Crystal record: Er2Mn3B6 (Cmmm)

The starting structure is that of Tb2Ni3B6 (Cmmm), with Tb replaced by Er, and Ni replaced by Mn.

VASP relaxed the atoms and the lattice in PBE, with PBE PAW potentials (B, Mn_pv, Er_3), a 520 eV cutoff, Gaussian smearing of 0.1 eV and 8×5×3 k-points along the computed cell's own vectors. The spins are collinear and spin–orbit coupling is left out, so no moment has an orbital part. An atom's moment is the part within a sphere round it, so the atoms' moments needn't add up to the cell's. In a test, such moments on V to Ni lay typically 0.2 to 0.4 μB from measured ordered moments. In a test, a search of spin orders like the one below ended with antiparallel spins for three in four known antiferromagnets, and with parallel ones for seven in eight ferromagnets.

Computing times, on virtual CPUs of a shared server
Method | k-points | Work | Runs | Total CPU time
PBE (VASP) | 8×5×3 | 1 cell of 22 atoms, relaxed | 9 | 5.7 h
A total includes any relaxation, mostly from another method's geometry, and further runs for band edges, spin states, other properties or references, whose cells and meshes can differ.

The 4f electrons of Er are frozen in the core, as in Er³⁺, so no computed moment includes theirs. By Hund's rules the free ion has 9 μB, from spin and orbit together, and a crystal's field can lower that. The PBE formation energy is against the pure elements, each relaxed by the same method, and has no fitted corrections. In a test on known compounds, such values lay typically 0.05 eV per atom from measured enthalpies, and over 0.18 in one case of ten. It doesn't show whether the crystal is stable against other compounds.

The crystal is orthorhombic (Cmmm). Its 22-atom cell in fractional coordinates:
a, b, c = 3.542, 5.811, 11.622 Å; α, β, γ = 100.72°, 90°, 90°
B 0.5 0.3873 0.0394
B 0.5 0.6127 0.4606
B 0.5 0.0788 0.1936
B 0.5 0.9212 0.3064
B 0.5 0.3792 0.1896
B 0.5 0.6208 0.3104
B 0.5 0.3873 0.5394
B 0.5 0.6127 0.9606
B 0.5 0.0788 0.6936
B 0.5 0.9212 0.8064
B 0.5 0.3792 0.6896
B 0.5 0.6208 0.8104
Mn 0.5 0 0
Mn 0 0.1928 0.0964
Mn 0 0.8072 0.4036
Mn 0.5 0 0.5
Mn 0 0.1928 0.5964
Mn 0 0.8072 0.9036
Er 0 0.2921 0.3539
Er 0 0.7079 0.1461
Er 0 0.2921 0.8539
Er 0 0.7079 0.6461

Spin moments in μB, without the 4f electrons of Er, in the same order of atoms:
PBE: 0.02 −0.02 0.01 −0.01 0.02 −0.02 −0.02 0.02 −0.01 0.01 −0.02 0.02 1.64 −1.38 1.38 −1.64 1.38 −1.38 0.01 −0.01 −0.01 0.01

Net spin moment of the 22-atom cell, without the 4f electrons of Er: PBE gives 0.00 μB
Formation energy: PBE gives −0.488 eV/atom
Volume: PBE gives 10.68 Å³ per atom

In PBE the state given has antiparallel spins that cancel, and no gap or one of under 0.1 eV. Its spins started with sizes of 4 μB on Mn. The cell was doubled to hold this order. The crystal was first relaxed from a start with parallel spins, and two other patterns of signs were then tried at that geometry. The lower lay 55 meV per atom of Mn below the first state, so it was relaxed in its turn and is the one given. The first had parallel spins, with a net moment of 6.58 μB for this cell. An order that wasn't tried may lie lower. The relaxation kept the symmetry of the atoms and their starting spins. Any distortions of under 0.02 Å were then averaged out.